Relaxed structures: Pb3Bi2S6

One point defect at a time was put into Pb3Bi2S6: S vacancy (site 1 of 7); S vacancy (site 7 of 7). The perfect cell has 44 atoms. Its lattice was held, and the atoms relaxed.

Pb3Bi2S6 (P-1), relaxed in r2SCAN:
{"group": "P-1", "cell": {"a": 4.097, "b": 7.114, "c": 21.119, "alpha": 92.58, "beta": 90.0, "gamma": 106.74}, "sites": [["Bi", "2i", 0.097, 0.1941, 0.1352], ["Bi", "2i", 0.3582, 0.7169, 0.4507], ["Pb", "2i", 0.0756, 0.152, 0.3651], ["Pb", "2i", 0.1769, 0.3541, 0.7651], ["Pb", "2i", 0.3659, 0.732, 0.0464], ["S", "1a", 0, 0, 0], ["S", "1b", 0, 0, 0.5], ["S", "2i", 0.1823, 0.3645, 0.2499], ["S", "2i", 0.265, 0.5287, 0.8968], ["S", "2i", 0.2687, 0.5375, 0.5814], ["S", "2i", 0.4362, 0.8727, 0.3371], ["S", "2i", 0.4659, 0.9324, 0.1627]]}

Pb3Bi2S6 (P-1), relaxed in PBEsol:
{"group": "P-1", "cell": {"a": 4.05, "b": 7.023, "c": 20.788, "alpha": 92.8, "beta": 90.0, "gamma": 106.76}, "sites": [["Bi", "2i", 0.0966, 0.1924, 0.1348], ["Bi", "2i", 0.359, 0.7173, 0.4511], ["Pb", "2i", 0.0784, 0.1552, 0.3635], ["Pb", "2i", 0.1713, 0.3423, 0.7647], ["Pb", "2i", 0.3645, 0.7282, 0.045], ["S", "1a", 0, 0, 0], ["S", "1b", 0, 0, 0.5], ["S", "2i", 0.1857, 0.3714, 0.2506], ["S", "2i", 0.2651, 0.5324, 0.8994], ["S", "2i", 0.2724, 0.5447, 0.5812], ["S", "2i", 0.4349, 0.8693, 0.3346], ["S", "2i", 0.465, 0.9289, 0.1642]]}

A neutral S vacancy (site 1 of 7) in Pb3Bi2S6 (P-1), 44-atom cell, relaxed in r2SCAN:
{"group": "P-1", "cell": {"a": 7.114, "b": 8.194, "c": 21.513, "alpha": 79.02, "beta": 84.32, "gamma": 73.26}, "sites": [["Bi", "2i", 0.1929, 0.0161, 0.8715], ["Bi", "2i", 0.2047, 0.5154, 0.8668], ["Bi", "2i", 0.2815, 0.455, 0.4505], ["Bi", "2i", 0.2834, 0.9535, 0.4506], ["Pb", "2i", 0.1519, 0.6448, 0.6351], ["Pb", "2i", 0.1558, 0.1414, 0.6376], ["Pb", "2i", 0.2579, 0.6717, 0.0447], ["Pb", "2i", 0.2586, 0.1577, 0.0448], ["Pb", "2i", 0.3515, 0.7965, 0.2339], ["Pb", "2i", 0.3527, 0.2958, 0.2319], ["S", "1c", 0, 0.5, 0], ["S", "2i", 0.001, 0.2502, 0.5007], ["S", "2i", 0.0556, 0.6624, 0.1604], ["S", "2i", 0.0586, 0.1512, 0.1598], ["S", "2i", 0.1255, 0.5501, 0.3368], ["S", "2i", 0.1267, 0.0508, 0.3364], ["S", "2i", 0.3683, 0.0279, 0.7548], ["S", "2i", 0.3683, 0.5337, 0.7511], ["S", "2i", 0.4617, 0.8447, 0.5807], ["S", "2i", 0.4623, 0.3432, 0.5813], ["S", "2i", 0.4782, 0.1841, 0.8979], ["S", "2i", 0.4867, 0.6717, 0.9017]]}

A neutral S vacancy (site 1 of 7) in Pb3Bi2S6 (P-1), 44-atom cell, relaxed in PBEsol:
{"group": "P-1", "cell": {"a": 7.023, "b": 8.1, "c": 21.179, "alpha": 78.98, "beta": 89.59, "gamma": 73.24}, "sites": [["Bi", "2i", 0.1946, 0.8871, 0.1283], ["Bi", "2i", 0.2021, 0.3835, 0.1331], ["Bi", "2i", 0.2813, 0.9055, 0.5493], ["Bi", "2i", 0.2824, 0.4045, 0.5492], ["Pb", "2i", 0.1557, 0.28, 0.363], ["Pb", "2i", 0.1596, 0.7791, 0.3604], ["Pb", "2i", 0.2594, 0.7162, 0.9572], ["Pb", "2i", 0.2609, 0.1988, 0.9572], ["Pb", "2i", 0.3384, 0.033, 0.7658], ["Pb", "2i", 0.3389, 0.5317, 0.7682], ["S", "1c", 0, 0.5, 0], ["S", "2i", 0.0014, 0.7504, 0.4991], ["S", "2i", 0.0592, 0.8207, 0.8379], ["S", "2i", 0.0611, 0.3119, 0.8386], ["S", "2i", 0.1288, 0.8848, 0.6659], ["S", "2i", 0.1305, 0.3848, 0.6664], ["S", "2i", 0.3753, 0.7808, 0.2457], ["S", "2i", 0.3759, 0.2824, 0.2498], ["S", "2i", 0.4543, 0.4268, 0.4195], ["S", "2i", 0.4546, 0.9265, 0.4189], ["S", "2i", 0.4753, 0.0835, 0.0993], ["S", "2i", 0.4843, 0.5776, 0.0956]]}

A neutral S vacancy (site 7 of 7) in Pb3Bi2S6 (P-1), 44-atom cell, relaxed in r2SCAN:
43
Lattice="-6.8123 2.0486 -0.0023 0 8.1942 0 0.9993 -4.0971 -21.0953" pbc="T T T"
S 0.964 4.091 -21.054
Pb -0.869 -2.073 -20.239
Pb -0.932 2.118 -20.027
S -2.837 -0.078 -18.978
S -2.575 4.188 -19.029
Bi -4.811 1.805 -18.326
Bi -4.786 -1.683 -18.185
S 0.281 1.911 -17.641
Pb -1.836 4.147 -16.334
Pb -1.57 0.236 -16.054
S -3.608 2.079 -15.895
S -3.64 6.25 -15.84
S -0.137 -2.054 -14.017
S -0.215 1.996 -14
Pb -5.125 6.132 -13.468
Pb -5.101 2.025 -13.402
S -3.066 -0.023 -12.251
S -3.043 4.07 -12.26
Bi -1.371 2.024 -11.593
Bi -1.333 6.112 -11.604
S -6.282 2.008 -10.538
S -6.306 6.144 -10.502
Bi -4.432 -0.02 -9.521
Bi -4.415 4.077 -9.516
S -2.693 6.11 -8.857
S -2.708 2.044 -8.832
Pb -0.701 -0.016 -7.702
Pb -0.676 4.076 -7.658
S -5.588 4.046 -7.114
S -5.594 8.209 -7.106
S -2.246 0.03 -5.24
S -2.259 4.034 -5.227
Pb -4.292 2.01 -5.101
Pb -4.133 6.139 -4.894
S -6.155 4.059 -3.453
S -6.119 8.231 -3.42
Bi -1.139 0.001 -2.835
Bi -1.159 4.091 -2.84
S -3.087 6.125 -2.187
S -2.913 2.065 -1.883
Pb -4.906 4.122 -0.981
Pb -4.948 8.189 -0.897
S -6.696 6.155 -0.024

A neutral S vacancy (site 7 of 7) in Pb3Bi2S6 (P-1), 44-atom cell, relaxed in PBEsol:
43
Lattice="-6.7243 2.025 0.011 0 8.0999 0 1.0273 -4.0499 -20.7631" pbc="T T T"
S 1.015 4.054 -20.726
Pb -0.764 -2.045 -19.787
Pb -0.888 2.064 -19.759
S -2.709 -0.051 -18.688
S -2.595 4.111 -18.703
Bi -4.702 1.81 -18.039
Bi -4.652 6.251 -17.946
S 0.385 1.968 -17.362
Pb -1.666 4.006 -16.017
Pb -1.548 0.098 -15.855
S -3.518 2.002 -15.608
S -3.496 6.113 -15.571
S -0.161 -2.018 -13.871
S -0.219 1.998 -13.839
Pb -5.044 6.067 -13.251
Pb -5.031 2.014 -13.211
S -3.065 -0.013 -12.067
S -3.053 4.047 -12.069
Bi -1.337 2.017 -11.407
Bi -1.322 6.064 -11.429
S -6.202 2.016 -10.362
S -6.211 6.071 -10.353
Bi -4.352 -0.005 -9.368
Bi -4.349 4.046 -9.371
S -2.618 2.022 -8.696
S -2.598 6.066 -8.725
Pb -0.668 -0.001 -7.548
Pb -0.659 4.045 -7.528
S -5.478 4.034 -6.937
S -5.485 8.108 -6.933
S -2.23 0.027 -5.17
S -2.232 4.029 -5.159
Pb -4.209 2.023 -4.903
Pb -4.156 6.085 -4.846
S -6.057 4.046 -3.393
S -6.037 8.124 -3.375
Bi -1.129 0.007 -2.777
Bi -1.128 4.06 -2.772
S -3.034 6.085 -2.087
S -2.933 2.039 -1.893
Pb -4.817 4.067 -0.923
Pb -4.83 8.102 -0.87
S -6.665 6.094 0.009
